Relaxed structures: WNb4

In WNb4, a fraction x of the W atoms was replaced by Ta. Every composition used one cell of 10 atoms with 2 of these sites, and the atoms and the lattice relaxed.

WNb4 (P-1), relaxed in PBEsol (our DFT code):
{"group": "P-1", "cell": {"a": 2.81, "b": 4.581, "c": 7.077, "alpha": 108.85, "beta": 97.82, "gamma": 90.06}, "sites": [["Nb", "2i", 0.2017, 0.8014, 0.6032], ["Nb", "2i", 0.3965, 0.5982, 0.1956], ["W", "1a", 0, 0, 0]]}

WNb4 (P-1), relaxed in BEEF-vdW (VASP):
{"group": "P-1", "cell": {"a": 2.842, "b": 4.642, "c": 7.16, "alpha": 71.13, "beta": 82.25, "gamma": 89.93}, "sites": [["Nb", "2i", 0.2017, 0.8015, 0.3968], ["Nb", "2i", 0.3954, 0.5981, 0.8043], ["W", "1a", 0, 0, 0]]}

WNb4 (P-1), relaxed in HSE06 (our DFT code):
{"group": "P-1", "cell": {"a": 2.836, "b": 4.615, "c": 7.063, "alpha": 71.01, "beta": 82.62, "gamma": 89.87}, "sites": [["Nb", "2i", 0.2024, 0.8015, 0.397], ["Nb", "2i", 0.392, 0.5978, 0.8044], ["W", "1a", 0, 0, 0]]}

TaWNb8 (P-1), relaxed in BEEF-vdW (VASP):
{"group": "P-1", "cell": {"a": 5.465, "b": 5.474, "c": 7.244, "alpha": 77.88, "beta": 69.51, "gamma": 62.45}, "sites": [["Nb", "2i", 0.0001, 0.7993, 0.4017], ["Nb", "2i", 0.0042, 0.4064, 0.1975], ["Nb", "2i", 0.4941, 0.8958, 0.1975], ["Nb", "2i", 0.4974, 0.7013, 0.6057], ["Ta", "1a", 0, 0, 0], ["W", "1e", 0.5, 0.5, 0]]}

TaWNb8 (P-1), relaxed in r2SCAN (our DFT code):
{"group": "P-1", "cell": {"a": 5.44, "b": 5.455, "c": 7.254, "alpha": 77.77, "beta": 69.43, "gamma": 62.09}, "sites": [["Nb", "2i", 0, 0.2003, 0.5982], ["Nb", "2i", 0.0053, 0.4068, 0.1971], ["Nb", "2i", 0.4934, 0.8948, 0.1971], ["Nb", "2i", 0.4974, 0.7016, 0.6064], ["Ta", "1a", 0, 0, 0], ["W", "1e", 0.5, 0.5, 0]]}

TaWNb8 (P-1), relaxed in HSE06 (our DFT code):
{"group": "P-1", "cell": {"a": 5.417, "b": 5.445, "c": 7.308, "alpha": 77.66, "beta": 69.29, "gamma": 61.07}, "sites": [["Nb", "2i", 0.0004, 0.2004, 0.5972], ["Nb", "2i", 0.0063, 0.4082, 0.1967], ["Nb", "2i", 0.4908, 0.8939, 0.1972], ["Nb", "2i", 0.4976, 0.7017, 0.6072], ["Ta", "1a", 0, 0, 0], ["W", "1e", 0.5, 0.5, 0]]}

TaNb4 (P-1), relaxed in PBEsol (our DFT code):
{"group": "P-1", "cell": {"a": 2.839, "b": 4.61, "c": 7.155, "alpha": 71.43, "beta": 81.98, "gamma": 89.83}, "sites": [["Nb", "2i", 0.2051, 0.8005, 0.3992], ["Nb", "2i", 0.4121, 0.5995, 0.8004], ["Ta", "1a", 0, 0, 0]]}

TaNb4 (P-1), relaxed in BEEF-vdW (VASP):
{"group": "P-1", "cell": {"a": 2.872, "b": 4.68, "c": 7.24, "alpha": 71.29, "beta": 82.13, "gamma": 89.98}, "sites": [["Nb", "2i", 0.2055, 0.8005, 0.3992], ["Nb", "2i", 0.4132, 0.5996, 0.8006], ["Ta", "1a", 0, 0, 0]]}

TaNb4 (P-1), relaxed in r2SCAN (our DFT code):
{"group": "P-1", "cell": {"a": 2.861, "b": 4.661, "c": 7.217, "alpha": 71.43, "beta": 82.02, "gamma": 89.94}, "sites": [["Nb", "2i", 0.2063, 0.8011, 0.3987], ["Nb", "2i", 0.414, 0.599, 0.801], ["Ta", "1a", 0, 0, 0]]}
